Relaxed structures: Ti3Mo2Si3

One point defect at a time was put into Ti3Mo2Si3: Si vacancy (site 3 of 4); Ti vacancy (8-fold site). The perfect cell has 32 atoms. Its lattice was held, and the atoms relaxed.

A neutral Si vacancy (site 3 of 4) in Ti3Mo2Si3 (Amm2), 32-atom cell, relaxed in r2SCAN:
31
Lattice="0 0 -7.4212 -5.0289 6.3182 3.7106 5.0289 6.3182 3.7106" pbc="T T T"
Si 0 0.041 -5.325
Ti -1.238 2.117 -4.408
Ti 1.238 2.117 -4.408
Ti 0 5.086 -3.898
Si -2.518 3.89 -3.13
Si 2.518 3.89 -3.13
Mo 0 0.022 -2.653
Mo -2.536 6.329 -2.578
Mo 2.536 6.329 -2.578
Si 0 6.306 -1.615
Ti -1.255 4.156 -0.929
Ti 1.255 4.156 -0.929
Ti -1.282 8.425 -0.868
Ti 1.282 8.425 -0.868
Ti 0 1.333 -0.218
Si -2.493 6.306 0.002
Si 2.493 6.306 0.002
Ti 0 11.178 0.026
Mo 0 6.289 1.009
Si 0 3.719 1.317
Si 0 8.842 1.36
Mo -2.514 4.645 1.88
Mo 2.514 4.645 1.88
Mo -2.396 7.957 1.911
Mo 2.396 7.957 1.911
Ti -1.272 10.536 2.878
Ti 1.272 10.536 2.878
Ti 0 7.839 3.744
Si -2.599 8.756 4.307
Si 2.599 8.756 4.307
Si 0 10.145 5.1

A neutral Si vacancy (site 3 of 4) in Ti3Mo2Si3 (Amm2), 32-atom cell, relaxed in PBEsol:
31
Lattice="0 0 -7.375 -4.9929 6.2869 3.6875 4.9929 6.2869 3.6875" pbc="T T T"
Si 0 0.045 -5.301
Ti -1.215 2.114 -4.363
Ti 1.215 2.114 -4.363
Ti 0 5.065 -3.867
Si -2.512 3.855 -3.101
Si 2.512 3.855 -3.101
Mo 0 0.011 -2.66
Mo -2.521 6.298 -2.595
Mo 2.521 6.298 -2.595
Si 0 6.279 -1.614
Ti -1.237 4.128 -0.933
Ti 1.237 4.128 -0.933
Ti -1.272 8.382 -0.861
Ti 1.272 8.382 -0.861
Ti 0 1.326 -0.226
Si -2.48 6.274 -0.026
Si 2.48 6.274 -0.026
Ti 0 11.118 0.033
Mo 0 6.265 0.986
Si 0 3.71 1.312
Si 0 8.805 1.348
Mo -2.508 4.662 1.882
Mo 2.508 4.662 1.882
Mo -2.339 7.857 1.93
Mo 2.339 7.857 1.93
Ti -1.261 10.48 2.862
Ti 1.261 10.48 2.862
Ti 0 7.819 3.727
Si -2.589 8.732 4.295
Si 2.589 8.732 4.295
Si 0 10.098 5.076

A neutral Ti vacancy (8-fold site) in Ti3Mo2Si3 (Amm2), 32-atom cell, relaxed in r2SCAN:
31
Lattice="0 0 -7.4212 -5.0289 6.3182 3.7106 5.0289 6.3182 3.7106" pbc="T T T"
Ti -1.163 2.036 -4.555
Ti 0.057 4.887 -3.737
Si -2.432 3.858 -3.153
Si 2.474 3.822 -3.126
Mo -0.012 0.031 -2.737
Mo -2.382 6.318 -2.667
Mo 2.551 6.308 -2.558
Si 0.018 2.541 -2.389
Si 0.034 6.342 -1.604
Si -4.854 6.367 -1.629
Ti 1.262 4.192 -0.857
Ti -1.387 8.415 -0.886
Ti -1.256 4.244 -0.817
Ti 1.251 8.457 -0.825
Ti -0.08 1.457 -0.054
Si -2.696 6.383 -0.101
Si 2.462 6.331 0.035
Ti -0.015 11.158 0.023
Mo -0.217 6.242 1.047
Si 0.121 3.711 1.398
Si -0.085 8.797 1.36
Mo -2.391 4.722 1.853
Mo 2.54 4.667 1.92
Mo -2.575 7.916 1.927
Mo 2.513 7.996 1.926
Ti 1.259 10.486 2.818
Ti -1.25 10.589 2.846
Ti 0.037 7.785 3.707
Si -2.583 8.78 4.321
Si 2.512 8.776 4.339
Si -0.001 10.147 5.087

A neutral Ti vacancy (8-fold site) in Ti3Mo2Si3 (Amm2), 32-atom cell, relaxed in PBEsol:
31
Lattice="0 0 -7.375 -4.9929 6.2869 3.6875 4.9929 6.2869 3.6875" pbc="T T T"
Ti -1.154 2.028 -4.508
Ti 0.006 4.873 -3.709
Si -2.453 3.82 -3.119
Si 2.404 3.789 -3.113
Mo -2.381 6.274 -2.654
Mo 2.559 6.269 -2.569
Si 0.077 2.515 -2.381
Si -4.819 6.34 -1.616
Si 0.035 6.31 -1.605
Ti -1.37 8.377 -0.862
Ti -1.246 4.216 -0.831
Ti 1.246 4.171 -0.837
Ti 1.245 8.417 -0.847
Ti -0.033 1.444 -0.056
Si -2.664 6.348 -0.086
Si 2.431 6.299 0.006
Ti -0.031 11.104 0.027
Mo -0.174 6.245 1.005
Mo 4.944 6.31 0.975
Si -0.028 8.764 1.347
Si 0.068 3.721 1.391
Mo -2.469 4.694 1.862
Mo 2.501 4.672 1.912
Mo -2.46 7.865 1.924
Mo 2.51 7.927 1.915
Ti 1.248 10.443 2.832
Ti -1.245 10.528 2.814
Ti 0.05 7.76 3.686
Si -2.548 8.741 4.306
Si 2.537 8.731 4.31
Si -0.034 10.092 5.059
